Crystal record: BaCa5Ir2O12 (P1)

BaCa5Ir2O12 was modelled from Ca3IrO6 (R-3) by replacing 16.7% of the Ca by Sr in an ordered pattern, then replacing Sr by Ba.

VASP relaxed the cell in r2SCAN, with PBE PAW potentials (O, Ca_sv, Ba_sv_GW, Ir), a 520 eV cutoff, Gaussian smearing of 0.02 eV. That geometry also served for the hybrid HSE06 (VASP). A copy was also relaxed with PBEsol (Quantum ESPRESSO).

Computing times, on virtual CPUs of a shared AMD EPYC server
Method | k-points | One run
r2SCAN (VASP) | 3×3×3 | not given
r2SCAN (GPAW) | 3×3×3 | 2.2 h on 8 CPUs
PBEsol (Quantum ESPRESSO) | 3×3×3 | not given
HSE06 (VASP) | 2×2×2 | not given
One run is the wall time to compute the 20-atom cell from scratch, at fixed geometry with those k-points, plus any analysis of its bands, orbitals and charges, which differs between methods.

Spin-orbit coupling is left out of the properties listed below, though the crystal holds Ir. The spins were started parallel, and another order may lie lower.

The crystal is triclinic (P1). Its primitive cell in extended XYZ format, in Å:
20
Lattice="4.7515 2.8214 3.7116 -4.7581 2.7904 3.743 -0.0301 -5.5177 3.6573" pbc="T T T"
O 4.087 -1.232 6.247
O -4.166 1.293 4.863
O -1.03 4.316 6.268
O 1.044 -4.357 4.668
O -3.381 -2.977 6.092
O 3.144 2.9 4.796
O -0.638 1.678 4.695
O 0.716 -1.404 6.638
O -1.012 -1.077 4.436
O 1.055 1.381 6.684
O 1.616 -0.135 4.494
O -1.624 0.251 6.68
Ba -0.916 -3.279 5.94
Ca 0.86 3.338 5.198
Ca 3.247 0.914 5.982
Ca -3.312 -0.822 5.166
Ca -2.415 2.449 6.041
Ca 2.393 -2.377 5.106
Ir -0.042 5.551 7.409
Ir 0.02 0.096 5.614

Band gap (eV): r2SCAN gives 0.70, HSE06 gives 1.87, PBEsol gives 0.19
Formation energy (eV/atom): r2SCAN gives −2.316, PBEsol gives −2.173
Spin moment per atom (μB): r2SCAN gives 0.30, HSE06 gives 0.30, PBEsol gives 0.30
Volume per atom (Å³): r2SCAN gives 14.66, PBEsol gives 14.36

In r2SCAN the valence edge is mainly O p and Ir d; the conduction edge is mainly Ir d and O p.